Computed properties of Ru5GeSi4 (R-3m)

The starting structure is that of RuSi (Pm-3m), with 1/5 of the Si replaced by Ge in one ordered arrangement.

How was it computed?
VASP relaxed the cell in r2SCAN, with PBE PAW potentials (Si, Ge_d, Ru_pv), a 500 eV cutoff, Gaussian smearing of 0.1 eV. A copy was also relaxed with PBEsol (Quantum ESPRESSO) and the machine-learned potential SevenNet-l3i5.

Computing times, on virtual CPUs of a shared server
Method | k-points | One run
r2SCAN (VASP) | 9×9×9 | not given
r2SCAN (GPAW) | 9×9×9 | 16 min on 8 CPUs
PBEsol (Quantum ESPRESSO) | 9×9×9 | not given
SevenNet-l3i5 | n/a | 1.1 s on 1 CPU
One run is the wall time to compute the 10-atom cell from scratch, at fixed geometry with those k-points, plus any analysis of its bands, orbitals and charges, which differs between methods.

The density of states is a broadened average over interpolated bands, and can be 20% or more from the value at the Fermi level itself. The k-mesh alone can make changes of about 3% in the density of states, so its trend here is hardly resolved.

Where are the atoms?
The crystal is trigonal (R-3m). Its primitive cell in POSCAR format:
Ru5GeSi4
1.0
0 4.1501 0
-3.5941 2.075 0
1.198 -2.075 8.4858
Si Ge Ru
4 1 5
Direct
0.8004 0.8004 0.4011
0.1996 0.1996 0.5989
0.5986 0.5986 0.7957
0.4014 0.4014 0.2043
0 0 0
0.7016 0.7016 0.1048
0.1017 0.1017 0.305
0.5 0.5 0.5
0.8983 0.8983 0.695
0.2984 0.2984 0.8952

What does the calculation predict?
Property | Method and value
Formation energy (eV/atom) | r2SCAN gives −0.548, PBEsol gives −0.623, SevenNet-l3i5 gives −0.551
Volume per atom (Å³) | r2SCAN gives 12.66, PBEsol gives 12.55, SevenNet-l3i5 gives 12.97
Bulk modulus (GPa) | SevenNet-l3i5 gives 264
Density of states at E_F (states/eV per atom) | r2SCAN gives 0.14, PBEsol gives 0.14

It has no band gap in r2SCAN, and the states at the Fermi level are mainly Ru d.

What is known of its stability?
At 0 K, SevenNet-l3i5 finds no imaginary vibration in a supercell of 40 atoms.